Relaxed structures: NbWMo2S8

A uniaxial stress strained NbWMo2S8 along [010]. Positive strain is tensile. Indices refer to the conventional cell of the ordered crystal (Pmm2). The atoms and the rest of the lattice relaxed, so that the only stress is the imposed one.

NbWMo2S8 (Pmm2), -1% uniaxial strain along [010], relaxed in rev-vdW-DF2 (VASP):
{"group": "Pmm2", "cell": {"a": 3.213, "b": 12.052, "c": 5.566}, "sites": [["Mo", "1a", 0, 0, 0.1644], ["Mo", "1b", 0, 0.5, 0.8324], ["Nb", "1c", 0.5, 0, 0.6697], ["S", "2g", 0, 0.1316, 0.8374], ["S", "2g", 0, 0.3711, 0.167], ["S", "2h", 0.5, 0.1291, 0.3287], ["S", "2h", 0.5, 0.371, 0.6664], ["W", "1d", 0.5, 0.5, 0.3344]]}

NbWMo2S8 (Pmm2), -2% uniaxial strain along [010], relaxed in rev-vdW-DF2 (VASP):
{"group": "Pmm2", "cell": {"a": 3.214, "b": 11.93, "c": 5.569}, "sites": [["Mo", "1a", 0, 0, 0.1644], ["Mo", "1b", 0, 0.5, 0.8325], ["Nb", "1c", 0.5, 0, 0.6696], ["S", "2g", 0, 0.1327, 0.8374], ["S", "2g", 0, 0.37, 0.1671], ["S", "2h", 0.5, 0.1302, 0.3286], ["S", "2h", 0.5, 0.3699, 0.6664], ["W", "1d", 0.5, 0.5, 0.3345]]}

NbWMo2S8 (Pmm2), -3% uniaxial strain along [010], relaxed in rev-vdW-DF2 (VASP):
{"group": "Pmm2", "cell": {"a": 3.216, "b": 11.809, "c": 5.572}, "sites": [["Mo", "1a", 0, 0, 0.1644], ["Mo", "1b", 0, 0.5, 0.8325], ["Nb", "1c", 0.5, 0, 0.6695], ["S", "2g", 0, 0.1338, 0.8375], ["S", "2g", 0, 0.3689, 0.1671], ["S", "2h", 0.5, 0.1313, 0.3286], ["S", "2h", 0.5, 0.3688, 0.6664], ["W", "1d", 0.5, 0.5, 0.3345]]}

NbWMo2S8 (Pmm2), -3% uniaxial strain along [010], other dimensions held, relaxed in rev-vdW-DF2 (VASP):
{"group": "Pmm2", "cell": {"a": 3.211, "b": 11.809, "c": 5.564}, "sites": [["Mo", "1a", 0, 0, 0.1644], ["Mo", "1b", 0, 0.5, 0.8325], ["Nb", "1c", 0.5, 0, 0.6695], ["S", "2g", 0, 0.1339, 0.8374], ["S", "2g", 0, 0.3688, 0.1671], ["S", "2h", 0.5, 0.1314, 0.3286], ["S", "2h", 0.5, 0.3687, 0.6665], ["W", "1d", 0.5, 0.5, 0.3345]]}
